Relaxed structures: C7H9N

Hydrostatic pressure was applied to C7H9N. The atoms and the lattice relaxed at each pressure.

C7H9N (Fdd2), relaxed in HSE06+D3 (VASP):
{"group": "Fdd2", "cell": {"a": 13.851, "b": 14.517, "c": 6.185}, "sites": [["C", "8a", 0, 0, 0.0283], ["C", "16b", 0.0188, 0.0775, 0.6896], ["C", "16b", 0.0198, 0.0799, 0.9144], ["C", "16b", 0.0372, 0.1618, 0.5566], ["H", "8a", 0, 0, 0.204], ["H", "16b", 0.0314, 0.3091, 0.002], ["H", "16b", 0.0362, 0.1436, 0.9981], ["H", "16b", 0.0759, 0.2143, 0.6477], ["H", "16b", 0.0792, 0.1445, 0.4132], ["N", "8a", 0, 0, 0.5812]]}

C7H9N (Fdd2), relaxed in rVV10 (our DFT code):
{"group": "Fdd2", "cell": {"a": 13.563, "b": 14.445, "c": 6.199}, "sites": [["C", "8a", 0, 0, 0.0302], ["C", "16b", 0.0188, 0.0789, 0.6894], ["C", "16b", 0.0195, 0.0812, 0.9155], ["C", "16b", 0.0374, 0.1642, 0.5557], ["H", "8a", 0, 0, 0.2066], ["H", "16b", 0.0332, 0.3049, 0.0059], ["H", "16b", 0.0355, 0.1457, 0.9998], ["H", "16b", 0.0781, 0.1465, 0.4084], ["H", "16b", 0.0795, 0.2163, 0.6454], ["N", "8a", 0, 0, 0.5795]]}

C7H9N (Fdd2), relaxed in vdW-DF3-opt2 (Quantum ESPRESSO):
{"group": "Fdd2", "cell": {"a": 13.464, "b": 14.426, "c": 6.162}, "sites": [["C", "8a", 0, 0, 0.0318], ["C", "16b", 0.0186, 0.0789, 0.6894], ["C", "16b", 0.0194, 0.0812, 0.9166], ["C", "16b", 0.037, 0.1639, 0.5549], ["H", "8a", 0, 0, 0.2106], ["H", "16b", 0.0346, 0.3076, 0.9962], ["H", "16b", 0.0356, 0.1463, 0.002], ["H", "16b", 0.0759, 0.2184, 0.648], ["H", "16b", 0.082, 0.1467, 0.4103], ["N", "8a", 0, 0, 0.5793]]}

C7H9N (Fdd2), relaxed in r2SCAN+rVV10 (our DFT code):
{"group": "Fdd2", "cell": {"a": 13.524, "b": 14.479, "c": 6.193}, "sites": [["C", "8a", 0, 0, 0.0293], ["C", "16b", 0.0188, 0.078, 0.6902], ["C", "16b", 0.0196, 0.0805, 0.9152], ["C", "16b", 0.0377, 0.1622, 0.5562], ["H", "8a", 0, 0, 0.2049], ["H", "16b", 0.0326, 0.3096, 0.9982], ["H", "16b", 0.0357, 0.1446, 0.9988], ["H", "16b", 0.0762, 0.2157, 0.6475], ["H", "16b", 0.0818, 0.1446, 0.4145], ["N", "8a", 0, 0, 0.5812]]}

C7H9N (Fdd2), at 0.5 GPa, relaxed in HSE06+D3 (VASP):
{"group": "Fdd2", "cell": {"a": 13.538, "b": 14.33, "c": 6.124}, "sites": [["C", "8a", 0, 0, 0.0313], ["C", "16b", 0.018, 0.0788, 0.6894], ["C", "16b", 0.0188, 0.0813, 0.9163], ["C", "16b", 0.0358, 0.1642, 0.555], ["H", "8a", 0, 0, 0.2086], ["H", "16b", 0.0344, 0.1459, 0.0009], ["H", "16b", 0.0348, 0.3069, 0.0007], ["H", "16b", 0.0753, 0.2176, 0.6464], ["H", "16b", 0.0785, 0.147, 0.4097], ["N", "8a", 0, 0, 0.5801]]}

C7H9N (Fdd2), at 0.5 GPa, relaxed in rVV10 (our DFT code):
{"group": "Fdd2", "cell": {"a": 13.301, "b": 14.306, "c": 6.138}, "sites": [["C", "8a", 0, 0, 0.0334], ["C", "16b", 0.0176, 0.0799, 0.6895], ["C", "16b", 0.018, 0.0823, 0.9177], ["C", "16b", 0.0357, 0.166, 0.554], ["H", "8a", 0, 0, 0.2115], ["H", "16b", 0.0329, 0.1477, 0.0029], ["H", "16b", 0.0366, 0.305, 0.9985], ["H", "16b", 0.0758, 0.2201, 0.6458], ["H", "16b", 0.0797, 0.1487, 0.4082], ["N", "8a", 0, 0, 0.5787]]}

C7H9N (Fdd2), at 0.5 GPa, relaxed in r2SCAN+D3(BJ) (our DFT code):
{"group": "Fdd2", "cell": {"a": 13.294, "b": 14.316, "c": 6.133}, "sites": [["C", "8a", 0, 0, 0.032], ["C", "16b", 0.0179, 0.0791, 0.6899], ["C", "16b", 0.0185, 0.0817, 0.917], ["C", "16b", 0.0363, 0.1643, 0.5547], ["H", "8a", 0, 0, 0.209], ["H", "16b", 0.0338, 0.1466, 0.0013], ["H", "16b", 0.0354, 0.3073, 0.9981], ["H", "16b", 0.0757, 0.2183, 0.646], ["H", "16b", 0.0804, 0.1467, 0.4107], ["N", "8a", 0, 0, 0.5802]]}

C7H9N (Fdd2), at 0.5 GPa, relaxed in vdW-DF3-opt2 (Quantum ESPRESSO):
{"group": "Fdd2", "cell": {"a": 13.209, "b": 14.286, "c": 6.104}, "sites": [["C", "8a", 0, 0, 0.0347], ["C", "16b", 0.018, 0.0799, 0.6895], ["C", "16b", 0.0187, 0.0823, 0.9187], ["C", "16b", 0.0361, 0.1656, 0.5532], ["H", "8a", 0, 0, 0.2152], ["H", "16b", 0.0343, 0.1481, 0.005], ["H", "16b", 0.0371, 0.3063, 0.9936], ["H", "16b", 0.0754, 0.2209, 0.6467], ["H", "16b", 0.0821, 0.1482, 0.4075], ["N", "8a", 0, 0, 0.5785]]}

C7H9N (Fdd2), at 0.5 GPa, relaxed in r2SCAN+rVV10 (our DFT code):
{"group": "Fdd2", "cell": {"a": 13.254, "b": 14.301, "c": 6.13}, "sites": [["C", "8a", 0, 0, 0.0325], ["C", "16b", 0.0182, 0.0792, 0.6902], ["C", "16b", 0.0189, 0.0818, 0.9174], ["C", "16b", 0.0369, 0.1643, 0.5544], ["H", "8a", 0, 0, 0.2099], ["H", "16b", 0.0345, 0.1467, 0.002], ["H", "16b", 0.035, 0.308, 0.9946], ["H", "16b", 0.0754, 0.219, 0.6463], ["H", "16b", 0.0824, 0.1466, 0.412], ["N", "8a", 0, 0, 0.5804]]}

C7H9N (Fdd2), at 1 GPa, relaxed in HSE06+D3 (VASP):
{"group": "Fdd2", "cell": {"a": 13.311, "b": 14.199, "c": 6.077}, "sites": [["C", "8a", 0, 0, 0.0336], ["C", "16b", 0.0178, 0.0796, 0.6894], ["C", "16b", 0.0185, 0.0821, 0.918], ["C", "16b", 0.0355, 0.1656, 0.5536], ["H", "8a", 0, 0, 0.2123], ["H", "16b", 0.0339, 0.1474, 0.0033], ["H", "16b", 0.0363, 0.3054, 0.9992], ["H", "16b", 0.0756, 0.2197, 0.6452], ["H", "16b", 0.0788, 0.1483, 0.4071], ["N", "8a", 0, 0, 0.5794]]}

C7H9N (Fdd2), at 1 GPa, relaxed in rVV10 (our DFT code):
{"group": "Fdd2", "cell": {"a": 13.103, "b": 14.198, "c": 6.096}, "sites": [["C", "8a", 0, 0, 0.0355], ["C", "16b", 0.0175, 0.0806, 0.6895], ["C", "16b", 0.0178, 0.083, 0.9192], ["C", "16b", 0.0356, 0.1671, 0.5527], ["H", "8a", 0, 0, 0.2148], ["H", "16b", 0.0325, 0.1489, 0.0051], ["H", "16b", 0.0377, 0.3041, 0.996], ["H", "16b", 0.076, 0.2219, 0.645], ["H", "16b", 0.0806, 0.1496, 0.4065], ["N", "8a", 0, 0, 0.5782]]}

C7H9N (Fdd2), at 1 GPa, relaxed in r2SCAN+D3(BJ) (our DFT code):
{"group": "Fdd2", "cell": {"a": 13.087, "b": 14.189, "c": 6.08}, "sites": [["C", "8a", 0, 0, 0.0347], ["C", "16b", 0.0177, 0.0799, 0.69], ["C", "16b", 0.0181, 0.0825, 0.9189], ["C", "16b", 0.036, 0.1657, 0.5531], ["H", "8a", 0, 0, 0.2133], ["H", "16b", 0.0332, 0.148, 0.0041], ["H", "16b", 0.0369, 0.3062, 0.9953], ["H", "16b", 0.0757, 0.2205, 0.6448], ["H", "16b", 0.0811, 0.1479, 0.4084], ["N", "8a", 0, 0, 0.5795]]}

C7H9N (Fdd2), at 1 GPa, relaxed in vdW-DF3-opt2 (Quantum ESPRESSO):
{"group": "Fdd2", "cell": {"a": 13.006, "b": 14.182, "c": 6.063}, "sites": [["C", "8a", 0, 0, 0.0368], ["C", "16b", 0.0176, 0.0806, 0.6895], ["C", "16b", 0.0181, 0.083, 0.9202], ["C", "16b", 0.0357, 0.1668, 0.552], ["H", "8a", 0, 0, 0.2185], ["H", "16b", 0.0334, 0.1494, 0.0071], ["H", "16b", 0.0387, 0.3052, 0.9918], ["H", "16b", 0.0754, 0.2227, 0.6457], ["H", "16b", 0.0825, 0.1492, 0.4055], ["N", "8a", 0, 0, 0.5779]]}

C7H9N (Fdd2), at 1 GPa, relaxed in r2SCAN+rVV10 (our DFT code):
{"group": "Fdd2", "cell": {"a": 13.052, "b": 14.183, "c": 6.079}, "sites": [["C", "8a", 0, 0, 0.0351], ["C", "16b", 0.0177, 0.08, 0.6902], ["C", "16b", 0.0182, 0.0826, 0.9192], ["C", "16b", 0.0362, 0.1657, 0.5529], ["H", "8a", 0, 0, 0.2139], ["H", "16b", 0.0335, 0.1482, 0.0045], ["H", "16b", 0.0369, 0.3067, 0.9929], ["H", "16b", 0.0752, 0.221, 0.6451], ["H", "16b", 0.0823, 0.1478, 0.4092], ["N", "8a", 0, 0, 0.5797]]}

C7H9N (Fdd2), at 1.5 GPa, relaxed in HSE06+D3 (VASP):
{"group": "Fdd2", "cell": {"a": 13.119, "b": 14.112, "c": 6.035}, "sites": [["C", "8a", 0, 0, 0.0358], ["C", "16b", 0.017, 0.0803, 0.6894], ["C", "16b", 0.0175, 0.0829, 0.9195], ["C", "16b", 0.0344, 0.1668, 0.5524], ["H", "8a", 0, 0, 0.2157], ["H", "16b", 0.0323, 0.1486, 0.0054], ["H", "16b", 0.0386, 0.305, 0.9961], ["H", "16b", 0.074, 0.2217, 0.6448], ["H", "16b", 0.079, 0.1496, 0.4057], ["N", "8a", 0, 0, 0.5788]]}

C7H9N (Fdd2), at 1.5 GPa, relaxed in rVV10 (our DFT code):
{"group": "Fdd2", "cell": {"a": 12.919, "b": 14.143, "c": 6.052}, "sites": [["C", "8a", 0, 0, 0.0376], ["C", "16b", 0.0161, 0.0837, 0.9206], ["C", "16b", 0.0163, 0.0812, 0.6894], ["C", "16b", 0.0338, 0.168, 0.5514], ["H", "8a", 0, 0, 0.2181], ["H", "16b", 0.0295, 0.15, 0.0073], ["H", "16b", 0.0409, 0.3023, 0.9985], ["H", "16b", 0.0764, 0.2225, 0.6428], ["H", "16b", 0.0776, 0.1503, 0.4018], ["N", "8a", 0, 0, 0.5775]]}

C7H9N (Fdd2), at 1.5 GPa, relaxed in r2SCAN+D3(BJ) (our DFT code):
{"group": "Fdd2", "cell": {"a": 12.907, "b": 14.105, "c": 6.039}, "sites": [["C", "8a", 0, 0, 0.0367], ["C", "16b", 0.017, 0.0806, 0.69], ["C", "16b", 0.0172, 0.0832, 0.9203], ["C", "16b", 0.035, 0.1668, 0.5519], ["H", "8a", 0, 0, 0.2165], ["H", "16b", 0.0316, 0.1492, 0.0062], ["H", "16b", 0.039, 0.3054, 0.9933], ["H", "16b", 0.0748, 0.2221, 0.644], ["H", "16b", 0.081, 0.1489, 0.4065], ["N", "8a", 0, 0, 0.5789]]}

C7H9N (Fdd2), at 1.5 GPa, relaxed in vdW-DF3-opt2 (Quantum ESPRESSO):
{"group": "Fdd2", "cell": {"a": 12.822, "b": 14.117, "c": 6.025}, "sites": [["C", "8a", 0, 0, 0.0385], ["C", "16b", 0.017, 0.0811, 0.6893], ["C", "16b", 0.0171, 0.0836, 0.9213], ["C", "16b", 0.035, 0.1677, 0.5509], ["H", "8a", 0, 0, 0.2213], ["H", "16b", 0.0316, 0.1504, 0.0089], ["H", "16b", 0.0408, 0.3024, 0.997], ["H", "16b", 0.0783, 0.2227, 0.6429], ["H", "16b", 0.0793, 0.1495, 0.3995], ["N", "8a", 0, 0, 0.5773]]}

C7H9N (Fdd2), at 1.5 GPa, relaxed in r2SCAN+rVV10 (our DFT code):
{"group": "Fdd2", "cell": {"a": 12.876, "b": 14.098, "c": 6.04}, "sites": [["C", "8a", 0, 0, 0.037], ["C", "16b", 0.0172, 0.0806, 0.6901], ["C", "16b", 0.0175, 0.0833, 0.9205], ["C", "16b", 0.0356, 0.1668, 0.5518], ["H", "8a", 0, 0, 0.217], ["H", "16b", 0.0322, 0.1493, 0.0065], ["H", "16b", 0.0386, 0.3054, 0.9926], ["H", "16b", 0.0755, 0.2223, 0.6438], ["H", "16b", 0.0818, 0.1487, 0.4065], ["N", "8a", 0, 0, 0.5791]]}

C7H9N (Fdd2), at 2 GPa, relaxed in HSE06+D3 (VASP):
{"group": "Fdd2", "cell": {"a": 12.943, "b": 14.042, "c": 6.002}, "sites": [["C", "8a", 0, 0, 0.0373], ["C", "16b", 0.0165, 0.0808, 0.6892], ["C", "16b", 0.0167, 0.0834, 0.9205], ["C", "16b", 0.0339, 0.1677, 0.5514], ["H", "8a", 0, 0, 0.2182], ["H", "16b", 0.0308, 0.1496, 0.0069], ["H", "16b", 0.0402, 0.303, 0.9988], ["H", "16b", 0.0759, 0.2222, 0.6429], ["H", "16b", 0.0773, 0.1501, 0.4018], ["N", "8a", 0, 0, 0.5781]]}

C7H9N (Fdd2), at 2 GPa, relaxed in rVV10 (our DFT code):
{"group": "Fdd2", "cell": {"a": 12.772, "b": 14.084, "c": 6.019}, "sites": [["C", "8a", 0, 0, 0.0392], ["C", "16b", 0.0151, 0.0842, 0.9218], ["C", "16b", 0.0156, 0.0816, 0.6894], ["C", "16b", 0.0331, 0.1688, 0.5505], ["H", "8a", 0, 0, 0.2207], ["H", "16b", 0.0278, 0.1508, 0.009], ["H", "16b", 0.0424, 0.3019, 0.9964], ["H", "16b", 0.0757, 0.2237, 0.6424], ["H", "16b", 0.0778, 0.151, 0.4005], ["N", "8a", 0, 0, 0.577]]}

C7H9N (Fdd2), at 2 GPa, relaxed in r2SCAN+D3(BJ) (our DFT code):
{"group": "Fdd2", "cell": {"a": 12.742, "b": 14.039, "c": 6.007}, "sites": [["C", "8a", 0, 0, 0.0382], ["C", "16b", 0.0162, 0.0838, 0.9213], ["C", "16b", 0.0163, 0.0811, 0.6899], ["C", "16b", 0.0343, 0.1677, 0.551], ["H", "8a", 0, 0, 0.2189], ["H", "16b", 0.0297, 0.1502, 0.0077], ["H", "16b", 0.0408, 0.3038, 0.9947], ["H", "16b", 0.0757, 0.2229, 0.6427], ["H", "16b", 0.0796, 0.1495, 0.4034], ["N", "8a", 0, 0, 0.5783]]}

C7H9N (Fdd2), at 2 GPa, relaxed in vdW-DF3-opt2 (Quantum ESPRESSO):
{"group": "Fdd2", "cell": {"a": 12.646, "b": 14.077, "c": 5.994}, "sites": [["C", "8a", 0, 0, 0.0399], ["C", "16b", 0.015, 0.0842, 0.9223], ["C", "16b", 0.0156, 0.0816, 0.6892], ["C", "16b", 0.0332, 0.1684, 0.55], ["H", "8a", 0, 0, 0.2237], ["H", "16b", 0.0278, 0.1514, 0.0104], ["H", "16b", 0.0438, 0.3017, 0.9966], ["H", "16b", 0.0772, 0.2236, 0.6422], ["H", "16b", 0.0778, 0.1503, 0.3975], ["N", "8a", 0, 0, 0.5767]]}

C7H9N (Fdd2), at 2 GPa, relaxed in r2SCAN+rVV10 (our DFT code):
{"group": "Fdd2", "cell": {"a": 12.714, "b": 14.039, "c": 6.006}, "sites": [["C", "8a", 0, 0, 0.0385], ["C", "16b", 0.0162, 0.0839, 0.9215], ["C", "16b", 0.0163, 0.0811, 0.69], ["C", "16b", 0.0344, 0.1677, 0.5508], ["H", "8a", 0, 0, 0.2195], ["H", "16b", 0.0299, 0.1503, 0.008], ["H", "16b", 0.0409, 0.304, 0.9935], ["H", "16b", 0.0757, 0.2231, 0.6427], ["H", "16b", 0.0802, 0.1494, 0.4035], ["N", "8a", 0, 0, 0.5785]]}
